Sn2SiTeSe2S (Cm)

This crystal was modelled from Sn2SiSe4 (Cm) by replacing 25% of the Se by S in an ordered pattern, then replacing 33.3% of the Se by Te in an ordered pattern.

Method
The geometry is from HSE06 (VASP, 450 eV cutoff) under symmetry constraints. Single-point runs followed with RPA@r2SCAN (VASP). Values from r2SCAN (VASP) follow a separate relaxation.

Computing times, on virtual CPUs of a shared Intel Xeon server
Method | k-points | One run
HSE06 (VASP) | 3×3×3 | not given
r2SCAN (VASP) | 5×5×5 | not given
GLLB-SC (GPAW) | 5×5×5 | 1.9 min on 2 CPUs
HLE17 (VASP) | 5×5×5 | not given
B3LYP (PySCF) | 3×3×3 | not given
RPA@r2SCAN (VASP) | n/a | not given
One run is the wall time to compute the 7-atom cell from scratch, at fixed geometry with those k-points, plus any analysis of its bands, orbitals and charges, which differs between methods. Semilocal runs correct the energies, forces and stresses of HSE06 (VASP) for a coarse k-mesh, and a single run's time leaves them out. The RPA's time for a cell covers about twenty starts of its program, on the primitive cell and several k-meshes, which count as one run.

Spin-orbit coupling is left out of the properties listed below, though the crystal holds Te. The formation energy's elemental references include the S8 molecule. The RPA's numerical error is about 5 meV per atom in a crystal with a clear gap and 15 in one without, or at times three times that, so it doesn't resolve smaller differences. The HSE06 k-mesh is coarse, which can put its gap about 0.05 eV off.

Structure
The crystal is monoclinic (Cm). Its primitive cell in fractional coordinates:
a, b, c = 6.4, 6.4, 6.464 Å; α, β, γ = 111.96°, 111.96°, 76.24°
Si 0.3543 0.3543 0.4335
S 0.3674 0.3674 0.1111
Te 0.605 0.605 0.8125
Se 0.0018 0.5022 0.4458
Se 0.5022 0.0018 0.4458
Sn 0.7618 0.2282 0.0229
Sn 0.2282 0.7618 0.0229

Stability
At 0 K, the machine-learned potential PET-OMat-S finds a vibration that is very soft or unstable.

Properties
Property | Method and value
Band gap (eV) | HSE06 gives 1.48, r2SCAN gives 1.13
Formation energy (eV/atom) | HSE06 gives −0.374, r2SCAN gives −0.385, RPA@r2SCAN gives −0.385
Volume per atom (Å³) | HSE06 gives 32.32, r2SCAN gives 32.13
Harmonic-mean electron mass (m_e) | r2SCAN gives 0.620

In HSE06 the gap is indirect; the valence edge is mainly Se p and Sn s. PBEsol in the program VASP disagrees on the band gap, giving 0.41 eV. The hybrid B3LYP in the program PySCF disagrees on the band gap, giving 2.02 eV.